Relaxed structures: SiO2

In SiO2, every Si atom was replaced by C or Ge. Each began in the structure of SiO2, and the atoms and the lattice relaxed within its symmetry.

SiO2 (Pna21), relaxed in LDA (Quantum ESPRESSO):
{"group": "Pna2_1", "cell": {"a": 5.014, "b": 6.924, "c": 4.98}, "sites": [["O", "4a", 0.0171, 0.0555, 0.3068], ["O", "4a", 0.1532, 0.6975, 0.4441], ["Si", "4a", 0.0471, 0.1249, 0.9997]]}

SiO2 (Pna21), relaxed in PBEsol+D3 (SIESTA):
{"group": "Pna2_1", "cell": {"a": 4.875, "b": 6.517, "c": 4.787}, "sites": [["O", "4a", 0.0338, 0.0802, 0.3333], ["O", "4a", 0.1102, 0.6716, 0.4183], ["Si", "4a", 0.0705, 0.1245, 0.999]]}

CO2 (Pna21), relaxed in PBEsol+D3 (SIESTA):
{"group": "Pna2_1", "cell": {"a": 4.062, "b": 5.466, "c": 4.012}, "sites": [["C", "4a", 0.061, 0.1242, 0.998], ["O", "4a", 0.035, 0.0917, 0.3457], ["O", "4a", 0.1086, 0.6635, 0.4068]]}

GeO2 (Pna21), relaxed in LDA (Quantum ESPRESSO):
{"group": "Pna2_1", "cell": {"a": 5.036, "b": 7.043, "c": 4.94}, "sites": [["Ge", "4a", 0.076, 0.1242, 0.9962], ["O", "4a", 0.031, 0.0842, 0.3421], ["O", "4a", 0.094, 0.6677, 0.4122]]}

GeO2 (Pna21), relaxed in PBEsol+D3 (SIESTA):
{"group": "Pna2_1", "cell": {"a": 4.964, "b": 6.967, "c": 4.815}, "sites": [["Ge", "4a", 0.0917, 0.1232, 0.9943], ["O", "4a", 0.0333, 0.0961, 0.3581], ["O", "4a", 0.0665, 0.6562, 0.3982]]}
